Computed properties of AlBiSe (Cmc21)

The starting structure is a calculated one from the Alexandria database (agm005678673).

Method
Structure relaxed by r2SCAN in the program VASP. Relaxed separately: PBEsol (GPAW) and the machine-learned potential PET-OMat-S.

Computing times, on virtual CPUs of a shared Intel Xeon server
Method | k-points | One run
r2SCAN (VASP) | 11×7×11 | not given
r2SCAN (GPAW) | 11×7×11 | 7 min on 8 CPUs
PBEsol (GPAW) | 11×7×11 | 2.5 min on 6 CPUs
rSCAN (VASP) | 11×7×11 | not given
OFR2 (VASP) | 11×7×11 | not given
HSE06 (VASP) | 10×6×10 | not given
PET-OMat-S | n/a | under 1 s on 1 CPU
One run is the wall time to compute the 6-atom cell from scratch, at fixed geometry with those k-points, plus any analysis of its bands, orbitals and charges, which differs between methods. HSE06 (VASP) takes its exact exchange from every second k-point along each axis.

A machine-learned potential finds that this structure, once disturbed, distorts and gains at least 35 meV per atom. The density of states is a broadened average over interpolated bands, and can be 20% or more from the value at the Fermi level itself.

Structure
The crystal is orthorhombic (Cmc21). Its primitive cell in POSCAR format:
AlBiSe
1.0
3.5857 0 0
0 0 6.256
1.7928 -7.9308 0
Al Se Bi
2 2 2
Direct
0.194 0.5488 0.612
0.806 0.0488 0.388
0.2135 0.9425 0.5729
0.7865 0.4425 0.4271
0.0209 0.5022 0.9582
0.9791 0.0022 0.0418

Properties
Property | r2SCAN | PBEsol | PET-OMat-S
Formation energy (eV/atom) | −0.480 | −0.368 | −0.378
Volume per atom (Å³) | 29.65 | 28.55 | 30.45
Density of states at E_F (states/eV per atom) | 0.15 | 0.16 | n/a

It has no band gap in r2SCAN, and the states at the Fermi level are mainly Bi p. It has none in HSE06 either.

Stability
At 0 K, PET-OMat-S finds a vibration that is very soft or unstable.